La2Ni2Sn (P4/mbm)

The starting structure is a calculated one from the Open Quantum Materials Database.

How was it computed?
The geometry is from r2SCAN (our DFT code, 500 eV cutoff) under symmetry constraints. Single-point runs followed with the hybrid HSE06 (our DFT code). Values from PBEsol (our DFT code) and the machine-learned potential PET-OMat-S follow a separate relaxation.

Computing times, on virtual CPUs of a shared AMD EPYC server
Method | k-points | One run
r2SCAN (our DFT code) | 4×4×8 | 59 s on 1 CPU
r2SCAN (VASP) | 4×4×8 | not given
PBEsol (our DFT code) | 4×4×8 | 44 s on 1 CPU
r2SCAN+rVV10 (our DFT code) | 4×4×8 | 54 s on 1 CPU
r2SCAN-L (VASP) | 4×4×8 | not given
HSE06 (our DFT code) | 4×4×8 | 70 s on 6 CPUs
HSE12 (our DFT code) | 4×4×8 | 78 s on 6 CPUs
PET-OMat-S | n/a | under 1 s on 1 CPU
One run is the wall time to compute the 10-atom cell from scratch, at fixed geometry with those k-points, plus any analysis of its bands, orbitals and charges, which differs between methods.

The properties listed below are for a state with no moment on Ni. HSE06 tends to make a metal's bands too wide and its moments too large, so a GGA is often nearer to measurement. The density of states is a broadened average over interpolated bands, and can be 20% or more from the value at the Fermi level itself.

Where are the atoms?
data_La2Ni2Sn
_symmetry_space_group_name_H-M 'P4/mbm'
_symmetry_Int_Tables_number 127
_cell_length_a 7.581
_cell_length_b 7.581
_cell_length_c 3.907
_cell_angle_alpha 90
_cell_angle_beta 90
_cell_angle_gamma 90
loop_
_atom_site_label
_atom_site_fract_x
_atom_site_fract_y
_atom_site_fract_z
Ni1 0.1174 0.3826 0.5
Sn1 0 0 0.5
La1 0.3203 0.1797 0

What is known of its stability?
At 0 K, PBEsol finds no imaginary vibration at the zone centre.

What does the calculation predict?
Property | r2SCAN | HSE06 | PBEsol | PET-OMat-S
Formation energy (eV/atom) | −0.510 | n/a | −0.533 | −0.538
Volume per atom (Å³) | 22.45 | n/a | 21.50 | 22.52
Bulk modulus (GPa) | n/a | n/a | 79 | 67
Density of states at E_F (states/eV per atom) | 0.68 | 0.50 | 0.74 | n/a
Shear modulus (GPa) | n/a | n/a | 31 | 21
Debye temperature from elasticity (K) | n/a | n/a | 238 | 197
Highest phonon at Γ (cm⁻¹) | n/a | n/a | 147 | 146

It has no band gap in r2SCAN, and the states at the Fermi level are mainly La d and Ni d. It has none in HSE06 or HSE12 either.